Relaxed structures: Ag2Al2Se3Te

In Ag2Al2Se3Te, one Te atom in 4 was replaced by S or Sb. All runs used one cell of 32 atoms, in which the atoms and the lattice relaxed.

S substituting for Te in Ag2Al2Se3Te (C2), 1 in 4, relaxed in HSE06 (VASP):
32
Lattice="-2.8589 6.0389 5.3887 -2.8589 -6.0389 5.3887 12.5848 0 -0.027" pbc="T T T"
Ag 10.603 -0.042 0.689
Se 2.37 -1.445 1.546
Se 8.598 1.57 1.479
Al 6.757 0.088 1.894
Se -1.363 -1.654 2.727
Se 4.882 1.379 2.674
Al 9.228 -2.891 3.225
Al 2.928 0.135 3.263
Al 9.156 3.097 3.254
Se 7.402 -1.408 3.666
Se 1.149 1.629 3.881
Ag 5.482 -2.985 4.649
Ag 5.228 3.165 4.707
Ag -0.776 -0.036 4.766
Te -2.859 -4.288 5.389
Te 3.434 -1.283 5.375
Te -2.859 1.687 5.389
S 3.434 4.957 5.375
Ag 7.643 -0.036 5.984
Ag 1.64 3.165 6.043
Ag 1.385 -2.985 6.101
Se 5.718 1.629 6.87
Se -0.535 -1.408 7.084
Al -2.361 -2.891 7.525
Al 3.939 0.135 7.487
Al -2.289 3.097 7.496
Se 8.23 -1.654 8.023
Se 1.985 1.379 8.077
Al 0.11 0.088 8.857
Se 4.497 -1.445 9.204
Se -1.731 1.57 9.271
Ag -3.736 -0.042 10.061

S substituting for Te in Ag2Al2Se3Te (C2), 1 in 4, relaxed in PBEsol (VASP):
32
Lattice="-2.8122 5.9444 5.2905 -2.8122 -5.9444 5.2905 12.5976 0 0.0892" pbc="T T T"
Ag 10.61 -0.064 0.773
Se 2.428 -1.431 1.506
Se 8.652 1.531 1.496
Al 6.779 0.089 1.942
Se -1.329 -1.575 2.688
Se 4.915 1.419 2.702
Al 2.961 0.143 3.248
Al 9.279 -2.845 3.268
Al 9.191 3.051 3.296
Se 7.421 -1.393 3.735
Se 1.161 1.611 3.894
Ag 5.535 -2.95 4.643
Ag -0.718 -0.032 4.701
Ag 5.244 3.136 4.707
Te -2.812 -4.28 5.291
Te 3.487 -1.31 5.335
Te -2.812 1.612 5.291
S 3.487 4.84 5.335
Ag 1.438 -2.95 6.027
Ag 7.692 -0.032 5.97
Ag 1.729 3.136 5.964
Se 5.812 1.611 6.777
Se -0.448 -1.393 6.936
Al -2.306 -2.845 7.402
Al 4.012 0.143 7.422
Al -2.218 3.051 7.374
Se 8.302 -1.575 7.982
Se 2.058 1.419 7.968
Al 0.194 0.089 8.728
Se 4.545 -1.431 9.164
Se -1.679 1.531 9.174
Ag -3.637 -0.064 9.897

S substituting for Te in Ag2Al2Se3Te (C2), 1 in 4, relaxed in r2SCAN (VASP):
32
Lattice="-2.8526 6.0242 5.3804 -2.8526 -6.0242 5.3804 12.5564 0 -0.0275" pbc="T T T"
Ag 10.573 -0.053 0.673
Se 2.384 -1.451 1.54
Se 8.588 1.564 1.473
Al 6.742 0.096 1.893
Se -1.353 -1.636 2.721
Se 4.87 1.392 2.671
Al 9.216 -2.883 3.215
Al 2.923 0.138 3.256
Al 9.132 3.09 3.253
Se 7.383 -1.408 3.656
Se 1.141 1.625 3.883
Ag 5.482 -2.974 4.654
Ag 5.179 3.16 4.711
Ag -0.761 -0.049 4.772
Te -2.853 -4.286 5.38
Te 3.426 -1.288 5.367
Te -2.853 1.666 5.38
S 3.426 4.953 5.367
Ag 7.612 -0.049 5.961
Ag 1.672 3.16 6.023
Ag 1.369 -2.974 6.079
Se 5.71 1.625 6.85
Se -0.532 -1.408 7.077
Al -2.365 -2.883 7.518
Al 3.928 0.138 7.477
Al -2.281 3.09 7.481
Se 8.204 -1.636 8.012
Se 1.981 1.392 8.063
Al 0.11 0.096 8.84
Se 4.467 -1.451 9.193
Se -1.737 1.564 9.26
Ag -3.722 -0.053 10.06

Sb substituting for Te in Ag2Al2Se3Te (C2), 1 in 4, spin-polarized, relaxed in HSE06 (VASP):
32
Lattice="-2.8114 6.079 5.465 -2.8114 -6.079 5.465 12.5764 0 0.0841" pbc="T T T"
Ag 10.56 -0.004 0.74
Se 2.425 -1.441 1.594
Se 8.631 1.655 1.667
Al 6.84 0.13 2.176
Se 11.18 -1.617 2.779
Se 4.886 1.42 2.761
Al 9.239 -2.887 3.42
Al 2.964 0.129 3.352
Al 9.204 3.187 3.426
Se 1.125 1.598 3.842
Se 7.451 -1.388 3.965
Ag 5.494 -3.043 4.827
Ag -0.84 -0.031 4.752
Ag 5.404 2.926 4.887
Te -2.811 -4.294 5.465
Te 3.477 -1.253 5.507
Te -2.811 1.787 5.465
Sb 3.477 4.786 5.507
Ag 1.55 2.926 6.127
Ag 1.46 -3.043 6.187
Ag 7.794 -0.031 6.262
Se -0.497 -1.388 7.049
Se 5.829 1.598 7.172
Al -2.285 -2.887 7.594
Al -2.25 3.187 7.588
Al 3.989 0.129 7.662
Se -4.227 -1.617 8.235
Se 2.067 1.42 8.253
Al 0.113 0.13 8.838
Se -1.678 1.655 9.347
Se 4.529 -1.441 9.42
Ag -3.606 -0.004 10.275

Sb substituting for Te in Ag2Al2Se3Te (C2), 1 in 4, spin-polarized, relaxed in PBEsol (VASP):
32
Lattice="-2.7769 5.968 5.3609 -2.7769 -5.968 5.3609 12.633 0 0.1913" pbc="T T T"
Ag 10.592 0.005 0.832
Se 2.455 -1.403 1.541
Se 8.693 1.62 1.663
Al 6.883 0.098 2.181
Se 4.942 1.438 2.75
Se 11.252 -1.537 2.835
Al 3.019 0.133 3.333
Al 9.28 3.13 3.45
Al 9.31 -2.826 3.459
Se 1.155 1.578 3.846
Se 7.497 -1.357 4.033
Ag -0.776 -0.008 4.659
Ag 5.583 -2.983 4.797
Ag 5.53 2.881 4.834
Te -2.777 -4.278 5.361
Te -2.777 1.7 5.361
Te 3.54 -1.291 5.456
Sb 3.54 4.584 5.456
Ag 1.496 -2.983 6.116
Ag 1.549 2.881 6.079
Ag 7.855 -0.008 6.254
Se -0.417 -1.357 6.88
Se 5.925 1.578 7.067
Al -2.231 -2.826 7.454
Al -2.2 3.13 7.463
Al 4.061 0.133 7.58
Se -4.173 -1.537 8.078
Se 2.137 1.438 8.163
Al 0.197 0.098 8.732
Se -1.613 1.62 9.25
Se 4.624 -1.403 9.372
Ag -3.512 0.005 10.081

Sb substituting for Te in Ag2Al2Se3Te (C2), 1 in 4, spin-polarized, relaxed in r2SCAN (VASP):
32
Lattice="-2.8117 6.0477 5.4592 -2.8117 -6.0477 5.4592 12.5731 0 0.0815" pbc="T T T"
Ag 10.542 -0.007 0.73
Se 2.419 -1.428 1.592
Se 8.63 1.642 1.66
Al 6.833 0.12 2.167
Se 11.175 -1.595 2.776
Se 4.888 1.426 2.757
Al 9.239 -2.869 3.418
Al 2.967 0.135 3.352
Al 9.207 3.173 3.418
Se 1.121 1.594 3.844
Se 7.443 -1.383 3.967
Ag 5.505 -3.036 4.829
Ag -0.826 -0.028 4.754
Ag 5.424 2.928 4.883
Te -2.812 -4.29 5.459
Te 3.475 -1.263 5.5
Te -2.812 1.766 5.459
Sb 3.475 4.728 5.5
Ag 1.526 2.928 6.117
Ag 1.445 -3.036 6.171
Ag 7.776 -0.028 6.246
Se -0.493 -1.383 7.032
Se 5.828 1.594 7.156
Al -2.289 -2.869 7.582
Al 3.982 0.135 7.647
Al -2.257 3.173 7.582
Se -4.225 -1.595 8.224
Se 2.061 1.426 8.243
Al 0.117 0.12 8.833
Se -1.68 1.642 9.34
Se 4.53 -1.428 9.408
Ag -3.592 -0.007 10.27
